Monoclinic HfSi4C3Ge2 from first principles

This crystal was built from SnSi4C3Ge2 (Cm; itself made from SiC by substitution) by replacing Sn by Hf.

r2SCAN: meta-GGA DFT (our DFT code), gave the structure
HSE06: hybrid DFT (our DFT code), relaxed for itself

Computing times, on virtual CPUs of a shared AMD EPYC server
Method | k-points | One run
r2SCAN (our DFT code) | 9×9×9 | 4.1 min on 1 CPU
HLE17 (VASP) | 9×9×9 | not given
r2SCAN+rVV10 (our DFT code) | 9×9×9 | 2.4 min on 1 CPU
HSE06 (our DFT code) | 9×9×9 | 96 s on 12 CPUs
HSE12 (our DFT code) | 9×9×9 | 1.9 min on 12 CPUs
One run is the wall time to compute the 10-atom cell from scratch, at fixed geometry with those k-points, plus any analysis of its bands, orbitals and charges, which differs between methods.

The formation energy's elemental references include diamond-cubic C. HSE06 tends to make a metal's bands too wide and its moments too large, so a GGA is often nearer to measurement. The density of states is a broadened average over interpolated bands, and can be 20% or more from the value at the Fermi level itself.

The crystal is monoclinic (Cm). Its primitive cell in JSON:
{"lattice_angstrom": [[0.0, -3.4141, 0.0], [-5.4153, 1.707, -0.1018], [-1.6141, 1.707, -7.9801]], "species": ["C", "C", "C", "Si", "Si", "Si", "Si", "Ge", "Ge", "Hf"], "fractional": [[0.9701, 0.0087, 0.9316], [0.2022, 0.5998, 0.8046], [0.4243, 0.2223, 0.6262], [0.2424, 0.8754, 0.6093], [0.4128, 0.4256, 0.4], [0.789, 0.6674, 0.9106], [0.0082, 0.2732, 0.7433], [0.6349, 0.8431, 0.4267], [0.7968, 0.3916, 0.2019], [0.5194, 0.9431, 0.0957]]}

Formation energy (eV/atom): r2SCAN gives 0.132, HSE06 gives 0.182
Volume per atom (Å³): r2SCAN gives 14.70, HSE06 gives 14.64
Density of states at E_F (states/eV per atom): r2SCAN gives 0.17, HSE06 gives 0.16
Highest phonon at Γ (cm⁻¹): r2SCAN gives 830

It has no band gap in r2SCAN. It has none in HSE06 or HSE12 either. The tight-binding model GFN1-xTB has no result, as it failed a test of convergence.

At 0 K, r2SCAN finds no imaginary vibration at the zone centre, though the machine-learned potential PET-OMAD-S finds it unstable against strain. In r2SCAN it is unstable against its elements.